Relaxed structures: In3GaAs3Bi

In In3GaAs3Bi, every Ga atom was replaced by B or Al. Each began in the structure of In3GaAs3Bi, and the atoms and the lattice relaxed within its symmetry.

In3GaAs3Bi (Amm2), relaxed in r2SCAN+D4 (our DFT code):
{"group": "Amm2", "cell": {"a": 4.33, "b": 8.701, "c": 12.347}, "sites": [["As", "2a", 0, 0, 0.9918], ["As", "4e", 0.5, 0.2375, 0.7547], ["Bi", "2a", 0, 0, 0.5008], ["Ga", "2b", 0.5, 0, 0.8768], ["In", "2b", 0.5, 0, 0.3594], ["In", "4d", 0, 0.237, 0.1309]]}

In3GaAs3Bi (Amm2), relaxed in PW91 (SIESTA):
{"group": "Amm2", "cell": {"a": 4.417, "b": 8.893, "c": 12.638}, "sites": [["As", "2a", 0, 0, 0.992], ["As", "4e", 0.5, 0.2385, 0.7542], ["Bi", "2a", 0, 0, 0.5015], ["Ga", "2b", 0.5, 0, 0.8771], ["In", "2b", 0.5, 0, 0.3596], ["In", "4d", 0, 0.2365, 0.1307]]}

In3AlAs3Bi (Amm2), relaxed in r2SCAN+D4 (our DFT code):
{"group": "Amm2", "cell": {"a": 4.331, "b": 8.692, "c": 12.31}, "sites": [["Al", "2b", 0.5, 0, 0.8769], ["As", "2a", 0, 0, 0.9909], ["As", "4e", 0.5, 0.2369, 0.755], ["Bi", "2a", 0, 0, 0.5004], ["In", "2b", 0.5, 0, 0.3597], ["In", "4d", 0, 0.2371, 0.131]]}

In3AlAs3Bi (Amm2), relaxed in PW91 (SIESTA):
{"group": "Amm2", "cell": {"a": 4.412, "b": 8.861, "c": 12.571}, "sites": [["Al", "2b", 0.5, 0, 0.8767], ["As", "2a", 0, 0, 0.9904], ["As", "4e", 0.5, 0.2371, 0.7551], ["Bi", "2a", 0, 0, 0.501], ["In", "2b", 0.5, 0, 0.3602], ["In", "4d", 0, 0.2369, 0.1308]]}
